Relaxed structures: MgSiS3

A second layer was laid on a sheet of MgSiS3, in different stackings. The atoms and the in-plane lattice relaxed, and the threefold axis kept the layers from sliding.

A sheet of MgSiS3, two layers, parallel, S over S, relaxed in rev-vdW-DF2 (VASP):
10
Lattice="3.4448 0 0 -1.7224 2.9833 0 0 0 28.7557" pbc="T T F"
S 0 0 6.579
Mg 1.722 0.994 7.889
S 0 1.989 9.964
Si 0 0 11.374
S 1.722 0.994 12.609
S 1.722 0.994 16.15
Mg 0 1.989 17.447
S 0 0 19.522
Si 1.722 0.994 20.922
S 0 1.989 22.165

A sheet of MgSiS3, two layers, parallel, S over Si, relaxed in rev-vdW-DF2 (VASP):
10
Lattice="3.4487 0 0 -1.7243 2.9867 0 0 0 28.0557" pbc="T T F"
S 0 0 6.502
Mg 1.724 0.996 7.806
S 0 1.991 9.886
Si 0 0 11.3
S 1.724 0.996 12.53
S 0 0 15.536
Mg 1.724 0.996 16.823
S 0 1.991 18.9
Si 0 0 20.299
S 1.724 0.996 21.541

A sheet of MgSiS3, two layers, parallel, S over a deeper S, relaxed in rev-vdW-DF2 (VASP):
10
Lattice="3.4517 0 0 -1.7259 2.9893 0 0 0 28.0557" pbc="T T F"
S 0 0 6.556
Mg 1.726 0.996 7.852
S 0 1.993 9.941
Si 0 0 11.355
S 1.726 0.996 12.584
S 0 1.993 15.491
Mg 0 0 16.771
S 1.726 0.996 18.846
Si 0 1.993 20.244
S 0 0 21.485

A sheet of MgSiS3, two layers, turned 180°, S over S, relaxed in rev-vdW-DF2 (VASP):
10
Lattice="3.4448 0 0 -1.7224 2.9833 0 0 0 28.7557" pbc="T T F"
S 0 0 6.58
Mg 1.722 0.994 7.89
S 0 1.989 9.965
Si 0 0 11.375
S 1.722 0.994 12.61
S 1.722 0.994 16.149
Mg 0 0 17.446
S 0 1.989 19.522
Si 1.722 0.994 20.921
S 0 0 22.164
